BiScSb2Te6 (R3m)

BiScSb2Te6 was modelled from BiInSb2Te6 (R3m; itself made from Sb2Te3 by substitution) by replacing In by Sc.

We optimised the atoms and lattice with plane-wave r2SCAN+D3(BJ) in VASP, keeping the symmetry. For comparison we relaxed it with rev-vdW-DF2 (VASP).

Computing times, on virtual CPUs of a shared Intel Xeon server
Method | k-points | One run
r2SCAN+D3(BJ) (VASP) | 8×8×8 | 3.3 min on 8 CPUs
rev-vdW-DF2 (VASP) | 8×8×8 | 3.1 min on 8 CPUs
r2SCAN+rVV10 (VASP) | 8×8×8 | 32 min on 4 CPUs
One run is the wall time to compute the 10-atom cell from scratch, at fixed geometry with those k-points, plus any analysis of its bands, orbitals and charges, which differs between methods.

Spin-orbit coupling is left out of the properties listed below, though the crystal holds Bi and Te.

data_BiScSb2Te6
_symmetry_space_group_name_H-M 'R3m'
_symmetry_Int_Tables_number 160
_cell_length_a 4.268
_cell_length_b 4.268
_cell_length_c 61.935
_cell_angle_alpha 90
_cell_angle_beta 90
_cell_angle_gamma 120
loop_
_atom_site_label
_atom_site_fract_x
_atom_site_fract_y
_atom_site_fract_z
Sc1 0 0 0.8014
Sb1 0 0 0.1974
Sb2 0 0 0.7004
Te1 0 0 0.3941
Te2 0 0 0.1109
Te3 0 0 0.0011
Te4 0 0 0.8908
Te5 0 0 0.6056
Te6 0 0 0.497
Bi1 0 0 0.3013

Sc has 6 Te at 2.87 to 3.05 Å; Bi has 6 Te at 3.05 to 3.21 Å; Sb has 6 Te at 2.97 to 3.23 Å.

Property | r2SCAN+D3(BJ) | rev-vdW-DF2
Band gap (eV) | 0.70 | 0.45
Formation energy (eV/atom) | −0.480 | −0.414
Volume per atom (Å³) | 32.57 | 32.47
Harmonic-mean electron mass (m_e) | 0.204 | 0.533
Harmonic-mean hole mass (m_e) | 0.28 | 0.18

In r2SCAN+D3(BJ) the gap is indirect; the valence edge is mainly Te p.